Relaxed structures: ScRhIn5

In ScRhIn5, every Sc atom was replaced by Er, Lu or Hf. Each began in the structure of ScRhIn5, and the atoms and the lattice relaxed within its symmetry.

ScRhIn5 (P4/mmm), relaxed in PBEsol (VASP):
{"group": "P4/mmm", "cell": {"a": 4.539, "c": 7.243}, "sites": [["In", "1c", 0.5, 0.5, 0], ["In", "4i", 0, 0.5, 0.2943], ["Rh", "1b", 0, 0, 0.5], ["Sc", "1a", 0, 0, 0]]}

ScRhIn5 (P4/mmm), relaxed in LDA (GPAW):
{"group": "P4/mmm", "cell": {"a": 4.483, "c": 7.155}, "sites": [["In", "1c", 0.5, 0.5, 0], ["In", "4i", 0, 0.5, 0.293], ["Rh", "1b", 0, 0, 0.5], ["Sc", "1a", 0, 0, 0]]}

ScRhIn5 (P4/mmm), relaxed in HSE06 (VASP):
{"group": "P4/mmm", "cell": {"a": 4.566, "c": 7.298}, "sites": [["In", "1c", 0.5, 0.5, 0], ["In", "4i", 0, 0.5, 0.2958], ["Rh", "1b", 0, 0, 0.5], ["Sc", "1a", 0, 0, 0]]}

ErRhIn5 (P4/mmm), spin-polarized, relaxed in PBEsol (VASP):
{"group": "P4/mmm", "cell": {"a": 4.58, "c": 7.406}, "sites": [["Er", "1a", 0, 0, 0], ["In", "1c", 0.5, 0.5, 0], ["In", "4i", 0, 0.5, 0.2996], ["Rh", "1b", 0, 0, 0.5]]}

ErRhIn5 (P4/mmm), spin-polarized, relaxed in r2SCAN (VASP):
{"group": "P4/mmm", "cell": {"a": 4.628, "c": 7.455}, "sites": [["Er", "1a", 0, 0, 0], ["In", "1c", 0.5, 0.5, 0], ["In", "4i", 0, 0.5, 0.3011], ["Rh", "1b", 0, 0, 0.5]]}

LuRhIn5 (P4/mmm), relaxed in r2SCAN (VASP):
{"group": "P4/mmm", "cell": {"a": 4.612, "c": 7.375}, "sites": [["In", "1c", 0.5, 0.5, 0], ["In", "4i", 0, 0.5, 0.2987], ["Lu", "1a", 0, 0, 0], ["Rh", "1b", 0, 0, 0.5]]}

HfRhIn5 (P4/mmm), relaxed in LDA (GPAW):
{"group": "P4/mmm", "cell": {"a": 4.491, "c": 7.088}, "sites": [["Hf", "1a", 0, 0, 0], ["In", "1c", 0.5, 0.5, 0], ["In", "4i", 0, 0.5, 0.2916], ["Rh", "1b", 0, 0, 0.5]]}

HfRhIn5 (P4/mmm), relaxed in HSE06 (VASP):
{"group": "P4/mmm", "cell": {"a": 4.545, "c": 7.255}, "sites": [["Hf", "1a", 0, 0, 0], ["In", "1c", 0.5, 0.5, 0], ["In", "4i", 0, 0.5, 0.2935], ["Rh", "1b", 0, 0, 0.5]]}

LuRhIn5 (P4/mmm), held on the lattice of ScRhIn5, relaxed in PBEsol (VASP):
{"group": "P4/mmm", "cell": {"a": 4.539, "c": 7.243}, "sites": [["In", "1c", 0.5, 0.5, 0], ["In", "4i", 0, 0.5, 0.2968], ["Lu", "1a", 0, 0, 0], ["Rh", "1b", 0, 0, 0.5]]}

LuRhIn5 (P4/mmm), held on the lattice of ScRhIn5, relaxed in r2SCAN (VASP):
{"group": "P4/mmm", "cell": {"a": 4.575, "c": 7.303}, "sites": [["In", "1c", 0.5, 0.5, 0], ["In", "4i", 0, 0.5, 0.2978], ["Lu", "1a", 0, 0, 0], ["Rh", "1b", 0, 0, 0.5]]}
